WAlSe2S2 (Cmmm)

WAlSe2S2 was modelled from WAlO4 (Cmmm) by replacing O by S, then replacing 50% of the S by Se in an ordered pattern.

Our DFT code relaxed the cell in r2SCAN, with our DFT code's soft PAW datasets, plane waves to 500 eV, Gaussian smearing of 0.1 eV. A copy was also relaxed with the hybrid HSE06 (our DFT code), PBEsol (our DFT code) and the machine-learned potential SevenNet-l3i5.

Computing times, on virtual CPUs of a shared AMD EPYC server
Method | k-points | One run
r2SCAN (our DFT code) | 7×7×11 | 72 s on 1 CPU
r2SCAN (VASP) | 7×7×11 | not given
PBEsol (our DFT code) | 7×7×11 | 34 s on 1 CPU
r2SCAN+SOC (our DFT code) | 7×7×11 | 81 s on 2 CPUs
HISS (our DFT code) | 6×6×9 | 69 s on 4 CPUs
HSE06 (our DFT code) | 6×6×9 | 65 s on 4 CPUs
SevenNet-l3i5 | n/a | under 1 s on 1 CPU
One run is the wall time to compute the 6-atom cell from scratch, at fixed geometry with those k-points, plus any analysis of its bands, orbitals and charges, which differs between methods.

A machine-learned potential finds that this structure, once disturbed, distorts and gains at least 75 meV per atom. The formation energy's elemental references include the S8 molecule. HSE06 tends to make a metal's bands too wide and its moments too large, so a GGA is often nearer to measurement. The density of states is a broadened average over interpolated bands, and can be 20% or more from the value at the Fermi level itself.

Method | Formation energy (eV/atom) | Volume per atom (Å³) | Density of states within 0.4 eV of E_F (states/eV per atom)
r2SCAN | −0.558 | 20.68 | 0.53
HSE06 | −0.458 | 20.54 | 0.44
PBEsol | −0.481 | 20.10 | 0.56
SevenNet-l3i5 | −0.426 | 21.02 | n/a

It has no band gap in r2SCAN, and the states at the Fermi level are mainly W d and Se p. It has none in HISS or HSE06 either.

At 0 K, r2SCAN finds it unstable, with imaginary vibration at the zone centre (down to 107i cm⁻¹).

{"space_group": "Cmmm (No. 65)", "abc_angstrom": [7.872, 9.058, 3.481], "angles": [90, 90, 90], "sites": [["S", "4h", 0.1946, 0, 0.5], ["Se", "4i", 0, 0.3006, 0], ["Al", "2a", 0, 0, 0], ["W", "2c", 0, 0.5, 0.5]]}